AgAuAs2O6 (C2/c)

This crystal was derived from AgVO3 (C2/c) by replacing V by As, then replacing 50% of the Ag by Au in an ordered pattern.

Structure relaxed by PBE in our DFT code. Also run on that structure: the hybrid HSE06@PBE (GPAW) and r2SCAN+D3(BJ)-ATM (our DFT code).

Computing times, on virtual CPUs of a shared Intel Xeon (Granite Rapids) server
Method | k-points | One run
PBE (our DFT code) | 3×3×4 | 2.4 min on 1 CPU
r2SCAN+D3(BJ)-ATM (our DFT code) | 3×3×4 | 2.6 min on 4 CPUs
HSE06@PBE (GPAW) | 2×2×2 | not given
One run is the wall time to compute the 20-atom cell from scratch, at fixed geometry with those k-points, plus any analysis of its bands, orbitals and charges, which differs between methods.

An atom moved by 1.1 Å as the cell relaxed, so its bonds may not be those that it was built with. The cell's proportions changed by 69% as it relaxed.

{"space_group": "C2/c (No. 15)", "abc_angstrom": [12.772, 11.966, 5.067], "angles": [90, 94.9, 90], "sites": [["O", "8f", 0.1795, 0.0368, 0.3812], ["O", "8f", 0.3423, 0.3028, 0.2407], ["O", "8f", 0.143, 0.4095, 0.2385], ["As", "8f", 0.271, 0.4199, 0.2938], ["Au", "4e", 0, 0.1887, 0.75], ["Ag", "4e", 0, 0.3026, 0.25]]}

As has 4 O at 1.64 to 1.80 Å.

Property | Method and value
Band gap (eV) | PBE gives 1.73, HSE06@PBE gives 3.24, r2SCAN+D3(BJ)-ATM gives 2.08
Formation energy (eV/atom) | PBE gives −0.755
Volume per atom (Å³) | PBE gives 19.29

In PBE the gap is nearly direct; the valence edge is mainly Ag d and O p. The machine-learned potential SevenNet-0 has no result, as it relaxes the crystal to another structure.

At 0 K, PBE finds no imaginary vibration at the zone centre.